Computed properties of Cs3Sc2AlSb3H3 (R3)

This crystal was derived from RbGaSbH (P3m1) by replacing Ga by Sc, then replacing 33.3% of the Sc by Al in an ordered pattern, then replacing Rb by Cs.

We optimised the atoms and lattice with plane-wave r2SCAN in our DFT code, keeping the symmetry. For comparison we relaxed it with the hybrid HSE06 (our DFT code), PBEsol (our DFT code) and r2SCAN+SOC (our DFT code).

Computing times, on virtual CPUs of a shared AMD EPYC server
Method | k-points | One run
r2SCAN (our DFT code) | 4×4×4 | 72 s on 1 CPU
PBEsol (our DFT code) | 4×4×4 | 37 s on 1 CPU
r2SCAN+SOC (our DFT code) | 4×4×4 | 66 s on 2 CPUs
MS1 (VASP) | 4×4×4 | not given
HSE06 (our DFT code) | 3×3×3 | 71 s on 2 CPUs
HISS+SOC (our DFT code) | 3×3×3 | 3.4 min on 6 CPUs
One run is the wall time to compute the 12-atom cell from scratch, at fixed geometry with those k-points, plus any analysis of its bands, orbitals and charges, which differs between methods. Semilocal runs correct the energies, forces and stresses of HSE06 (our DFT code) and HISS+SOC (our DFT code) for a coarse k-mesh, and a single run's time leaves them out.

The HSE06 k-mesh is coarse, which can put its gap about 0.05 eV off.

Property | r2SCAN | HSE06 | PBEsol | r2SCAN+SOC
Band gap (eV) | 1.80 | 2.21 | 1.51 | 1.73
Formation energy (eV/atom) | −0.573 | −0.526 | −0.420 | −0.574
Volume per atom (Å³) | 32.17 | 32.25 | 30.80 | 32.15
Mean static permittivity | 9.5 | n/a | 10.6 | n/a
Bulk modulus (GPa) | n/a | 22 | 22 | n/a
Harmonic-mean electron mass (m_e) | n/a | 1.011 | 1.061 | 1.191

In r2SCAN the gap is indirect; the valence edge is mainly Sb p; the conduction edge is mainly Sc d.

At 0 K, r2SCAN finds no imaginary vibration at the zone centre.

The crystal is trigonal (R3). Its primitive cell in POSCAR format:
Cs3Sc2AlSb3H3
1.0
-2.3574 4.0831 -6.6842
4.7148 0 -6.6842
-2.3574 -4.0831 -6.6842
H Al Sc Cs Sb
3 1 2 3 3
Direct
0.2698 0.9365 0.6031
0.615 0.2817 0.9484
0.9461 0.6128 0.2795
0.1879 0.8545 0.5212
0.5211 0.1877 0.8544
0.8523 0.519 0.1857
0.0108 0.0005 0.9988
0.3338 0.3321 0.3441
0.6654 0.6775 0.6671
0.8333 0.1408 0.4881
0.1548 0.4999 0.8075
0.4742 0.8214 0.1666

Cs has 3 H at 2.96 to 2.99 Å; Sc has 1 H at 1.88 and 3 Sb at 2.85 Å; Al has 1 H at 1.64 and 3 Sb at 2.70 Å.